Relaxed structures: Pb6Se5Te

One point defect at a time was put into Pb6Se5Te: Se vacancy (site 1 of 3); Te-on-Se antisite (site 3 of 3); Pb vacancy (site 4 of 4). The perfect cell has 24 atoms. Its lattice was held, and the atoms relaxed.

Pb6Se5Te (Pmmm), relaxed in TPSS (VASP):
{"group": "Pmmm", "cell": {"a": 4.405, "b": 6.264, "c": 13.222}, "sites": [["Pb", "1a", 0, 0, 0], ["Pb", "1h", 0.5, 0.5, 0.5], ["Pb", "2q", 0, 0, 0.334], ["Pb", "2t", 0.5, 0.5, 0.1778], ["Se", "1d", 0.5, 0, 0.5], ["Se", "2r", 0, 0.5, 0.3382], ["Se", "2s", 0.5, 0, 0.1682], ["Te", "1e", 0, 0.5, 0]]}

A neutral Se vacancy (site 1 of 3) in Pb6Se5Te (Pmmm), 24-atom cell, relaxed in r2SCAN (our DFT code):
23
Lattice="-4.4036 6.2654 0 -4.4036 -6.2654 0 4.4036 0 13.2203" pbc="T T T"
Te -4.404 -3.133 0.021
Te -4.404 3.133 0.1
Se -6.605 0 2.251
Se -2.202 0 2.251
Pb -2.289 -3.133 2.445
Pb -2.114 3.133 2.445
Pb -4.404 -0.025 4.386
Pb 0 0.025 4.386
Se -4.404 3.133 4.462
Pb -2.252 -3.133 6.545
Pb -2.151 3.133 6.545
Se -2.202 0 6.611
Se 2.202 0 6.611
Se 0 -3.133 8.669
Se 0 3.133 8.735
Pb -4.404 0.018 8.766
Pb 0 -0.018 8.766
Pb -2.218 -3.133 10.888
Pb -2.186 3.133 10.888
Se -2.202 0 11.004
Se 2.202 0 11.004
Pb -4.404 -0.008 13.199
Pb 0 0.008 13.199

A neutral Se vacancy (site 1 of 3) in Pb6Se5Te (Pmmm), 24-atom cell, relaxed in PBEsol (our DFT code):
23
Lattice="-4.3502 6.1825 0 -4.3502 -6.1825 0 4.3502 0 13.0456" pbc="T T T"
Te -4.35 -3.091 0.011
Te -4.35 3.091 0.13
Se -6.525 0 2.202
Se -2.175 0 2.202
Pb -2.267 -3.091 2.408
Pb -2.083 3.091 2.408
Pb -4.35 -0.009 4.343
Pb 0 0.009 4.343
Se -4.35 3.091 4.399
Pb -2.235 -3.091 6.454
Se -6.525 0 6.512
Se -2.175 0 6.512
Pb -2.115 3.091 6.454
Se 0 -3.091 8.538
Se 0 3.091 8.619
Pb -4.35 0.012 8.669
Pb 0 -0.012 8.669
Pb -2.187 -3.091 10.736
Pb -2.163 3.091 10.736
Se -2.175 0 10.855
Se 2.175 0 10.855
Pb 0 0.005 13.039
Pb 0 6.178 13.039

A neutral Te-on-Se antisite (site 3 of 3) in Pb6Se5Te (Pmmm), 24-atom cell, relaxed in r2SCAN (our DFT code):
24
Lattice="-4.4036 6.2654 0 -4.4036 -6.2654 0 4.4036 0 13.2203" pbc="T T T"
Te -4.404 -3.133 0.001
Te -4.404 3.133 0.001
Pb -8.748 0 0.084
Pb -4.463 0 0.084
Se -2.202 0 2.229
Pb -2.202 -3.115 2.344
Se -6.605 0 2.288
Pb -2.202 3.115 2.344
Pb -4.401 0 4.423
Pb -0.003 0 4.423
Se -4.404 -3.133 4.465
Se -4.404 3.133 4.465
Pb -2.202 -3.15 6.601
Se -6.605 0 6.606
Se -2.202 0 6.553
Pb -2.202 3.15 6.601
Se 0 -3.133 8.738
Pb -4.357 0 8.739
Pb -0.046 0 8.739
Se 0 3.133 8.738
Pb -2.202 -3.041 10.866
Pb -2.202 3.041 10.866
Se -2.202 0 10.99
Te 2.202 0 11.012

A neutral Te-on-Se antisite (site 3 of 3) in Pb6Se5Te (Pmmm), 24-atom cell, relaxed in PBEsol (our DFT code):
24
Lattice="-4.3502 6.1825 0 -4.3502 -6.1825 0 4.3502 0 13.0456" pbc="T T T"
Pb -8.635 0 0.083
Pb -4.416 0 0.083
Se -2.175 0 2.193
Pb -2.175 -3.076 2.31
Se -6.525 0 2.259
Pb -2.175 3.076 2.31
Se -4.35 -3.091 4.406
Pb -4.346 0 4.363
Pb -0.004 0 4.363
Se -4.35 3.091 4.406
Pb -2.175 -3.106 6.513
Se -2.175 0 6.467
Se 2.175 0 6.523
Pb -2.175 3.106 6.513
Se 0 -3.091 8.623
Pb -4.303 0 8.626
Pb -0.047 0 8.626
Se 0 3.091 8.623
Pb -2.175 -3.003 10.721
Pb -2.175 3.003 10.721
Se -2.175 0 10.854
Te 2.175 0 10.876
Te 0 -3.091 13.042
Te 0 3.091 13.042

A neutral Pb vacancy (site 4 of 4) in Pb6Se5Te (Pmmm), 24-atom cell, relaxed in r2SCAN (our DFT code):
{"group": "Fmmm", "cell": {"a": 8.807, "b": 12.531, "c": 26.441}, "sites": [["Pb", "4b", 0, 0, 0.5], ["Pb", "8f", 0.25, 0.25, 0.25], ["Pb", "8i", 0, 0, 0.1566], ["Pb", "8i", 0, 0, 0.3423], ["Pb", "16j", 0.25, 0.25, 0.0795], ["Se", "8h", 0, 0.244, 0.5], ["Se", "16m", 0, 0.2492, 0.166], ["Se", "16n", 0.2432, 0, 0.4178], ["Te", "8d", 0.25, 0, 0.25]]}

A neutral Pb vacancy (site 4 of 4) in Pb6Se5Te (Pmmm), 24-atom cell, relaxed in PBEsol (our DFT code):
{"group": "Fmmm", "cell": {"a": 8.7, "b": 12.365, "c": 26.091}, "sites": [["Pb", "4b", 0, 0, 0.5], ["Pb", "8f", 0.25, 0.25, 0.25], ["Pb", "8i", 0, 0, 0.1571], ["Pb", "8i", 0, 0, 0.3423], ["Pb", "16j", 0.25, 0.25, 0.0798], ["Se", "8h", 0, 0.2448, 0.5], ["Se", "16m", 0, 0.2491, 0.1661], ["Se", "16n", 0.2448, 0, 0.4185], ["Te", "8d", 0.25, 0, 0.25]]}

A neutral Pb vacancy (site 4 of 4) in Pb6Se5Te (Pmmm), 24-atom cell, relaxed in TPSS (VASP):
{"group": "Fmmm", "cell": {"a": 8.809, "b": 12.528, "c": 26.445}, "sites": [["Pb", "4b", 0, 0, 0.5], ["Pb", "8f", 0.25, 0.25, 0.25], ["Pb", "8i", 0, 0, 0.1566], ["Pb", "8i", 0, 0, 0.3423], ["Pb", "16j", 0.25, 0.25, 0.0799], ["Se", "8h", 0, 0.2435, 0.5], ["Se", "16m", 0, 0.2491, 0.1661], ["Se", "16n", 0.2439, 0, 0.4182], ["Te", "8d", 0.25, 0, 0.25]]}
